Relaxed structures: HfZrSn

Films of HfZrSn with (10-10) faces were cut to different thicknesses. Each has the bulk's composition, and bare surfaces. Indices refer to the conventional cell of the ordered crystal (P-62m). The in-plane lattice was held at the bulk's, and all atoms relaxed.

HfZrSn (P-62m), relaxed in PBEsol:
{"group": "P-62m", "cell": {"a": 7.688, "c": 3.862}, "sites": [["Hf", "3f", 0, 0.7385, 0], ["Sn", "1b", 0, 0, 0.5], ["Sn", "2c", "1/3", "2/3", 0], ["Zr", "3g", 0, 0.4008, 0.5]]}

The (10-10) surface of HfZrSn (P-62m), 6.7 Å film, relaxed in r2SCAN:
9
Lattice="7.7376 0 0 0 3.9175 0 0 0 18.3485" pbc="T T F"
Zr 2.305 1.959 6.694
Sn 7.718 0 6.895
Hf 4.806 0 7.257
Hf 1.892 0 9.174
Sn 3.993 1.959 9.174
Zr 7.015 1.959 9.174
Hf 4.806 0 11.092
Sn 7.718 0 11.453
Zr 2.305 1.959 11.654

The (10-10) surface of HfZrSn (P-62m), 6.7 Å film, relaxed in PBEsol:
9
Lattice="7.6877 0 0 0 3.8622 0 0 0 18.3485" pbc="T T F"
Zr 2.306 1.931 6.726
Sn 7.675 0 6.894
Hf 4.797 0 7.276
Hf 1.856 0 9.174
Sn 3.947 1.931 9.174
Zr 6.924 1.931 9.174
Hf 4.797 0 11.073
Sn 7.675 0 11.455
Zr 2.306 1.931 11.622

The (10-10) surface of HfZrSn (P-62m), 13.3 Å film, relaxed in r2SCAN:
18
Lattice="7.7376 0 0 0 3.9175 0 0 0 25.0114" pbc="T T F"
Zr 2.271 1.959 6.707
Sn 7.709 0 6.853
Hf 4.823 0 7.298
Hf 1.872 0 9.134
Zr 6.985 1.959 9.121
Sn 3.929 1.959 9.155
Hf 4.885 0 10.93
Sn 0.012 0 11.37
Zr 2.334 1.959 11.855
Zr 6.203 1.959 13.157
Sn 3.88 0 13.641
Hf 1.017 0 14.081
Hf 5.74 0 15.878
Sn 0.06 1.959 15.857
Zr 3.116 1.959 15.89
Hf 0.954 0 17.713
Sn 3.84 0 18.158
Zr 6.14 1.959 18.305

The (10-10) surface of HfZrSn (P-62m), 13.3 Å film, relaxed in PBEsol:
18
Lattice="7.6877 0 0 0 3.8622 0 0 0 25.0114" pbc="T T F"
Zr 2.282 1.931 6.756
Sn 7.664 0 6.861
Hf 4.81 0 7.346
Hf 1.839 0 9.142
Zr 6.918 1.931 9.133
Sn 3.891 1.931 9.195
Hf 4.86 0 10.957
Sn 0.011 0 11.369
Zr 2.32 1.931 11.86
Zr 6.163 1.931 13.151
Sn 3.855 0 13.642
Hf 1.016 0 14.054
Sn 0.047 1.931 15.817
Hf 5.682 0 15.87
Zr 3.075 1.931 15.878
Hf 0.966 0 17.666
Sn 3.82 0 18.15
Zr 6.126 1.931 18.255

The (10-10) surface of HfZrSn (P-62m), 20.0 Å film, relaxed in r2SCAN:
27
Lattice="7.7376 0 0 0 3.9175 0 0 0 31.6742" pbc="T T F"
Zr 2.27 1.959 6.685
Sn 7.71 0 6.835
Hf 4.823 0 7.281
Hf 1.869 0 9.117
Sn 3.927 1.959 9.136
Zr 6.985 1.959 9.105
Hf 4.888 0 10.906
Sn 0.014 0 11.361
Zr 2.329 1.959 11.828
Zr 6.189 1.959 13.14
Sn 3.867 0 13.612
Hf 1.003 0 14.09
Hf 5.73 0 15.837
Sn 0.003 1.959 15.837
Zr 3.11 1.959 15.837
Hf 1.003 0 17.584
Sn 3.867 0 18.062
Zr 6.189 1.959 18.534
Zr 2.329 1.959 19.846
Sn 0.014 0 20.314
Hf 4.888 0 20.769
Sn 3.927 1.959 22.538
Hf 1.869 0 22.558
Zr 6.985 1.959 22.569
Hf 4.823 0 24.394
Sn 7.71 0 24.839
Zr 2.27 1.959 24.99

The (10-10) surface of HfZrSn (P-62m), 20.0 Å film, relaxed in PBEsol:
27
Lattice="7.6877 0 0 0 3.8622 0 0 0 31.6742" pbc="T T F"
Zr 2.28 1.931 6.756
Sn 7.664 0 6.867
Hf 4.808 0 7.346
Hf 1.836 0 9.147
Zr 6.92 1.931 9.14
Sn 3.89 1.931 9.196
Hf 4.866 0 10.951
Sn 0.015 0 11.384
Zr 2.316 1.931 11.852
Zr 6.151 1.931 13.16
Sn 3.841 0 13.628
Hf 1 0 14.089
Hf 5.682 0 15.837
Sn 0.004 1.931 15.837
Zr 3.082 1.931 15.837
Hf 1 0 17.585
Sn 3.841 0 18.046
Zr 6.151 1.931 18.514
Zr 2.316 1.931 19.822
Sn 0.015 0 20.291
Hf 4.866 0 20.723
Hf 1.836 0 22.528
Sn 3.89 1.931 22.479
Zr 6.92 1.931 22.535
Hf 4.808 0 24.328
Sn 7.664 0 24.808
Zr 2.28 1.931 24.919
